Relaxed structures: La3Al

In La3Al, one La atom in 24 was replaced by Gd, Lu or Hf. All runs used one cell of 32 atoms, in which the atoms and the lattice relaxed.

Lu substituting for La in La3Al (Pm-3m), 1 in 24, relaxed in PBEsol (VASP):
{"group": "P4/mmm", "cell": {"a": 9.737, "c": 9.752}, "sites": [["Al", "4j", 0.246, 0.246, 0], ["Al", "4k", 0.2499, 0.2499, 0.5], ["La", "1b", 0, 0, 0.5], ["La", "1c", 0.5, 0.5, 0], ["La", "1d", 0.5, 0.5, 0.5], ["La", "2e", 0, 0.5, 0.5], ["La", "2f", 0, 0.5, 0], ["La", "8s", 0, 0.2462, 0.248], ["La", "8t", 0.251, 0.5, 0.2497], ["Lu", "1a", 0, 0, 0]]}

Hf substituting for La in La3Al (Pm-3m), 1 in 24, relaxed in PBEsol (VASP):
{"group": "P4/mmm", "cell": {"a": 9.692, "c": 9.751}, "sites": [["Al", "4j", 0.243, 0.243, 0], ["Al", "4k", 0.25, 0.25, 0.5], ["Hf", "1a", 0, 0, 0], ["La", "1b", 0, 0, 0.5], ["La", "1c", 0.5, 0.5, 0], ["La", "1d", 0.5, 0.5, 0.5], ["La", "2e", 0, 0.5, 0.5], ["La", "2f", 0, 0.5, 0], ["La", "8s", 0, 0.2402, 0.2438], ["La", "8t", 0.2504, 0.5, 0.2491]]}
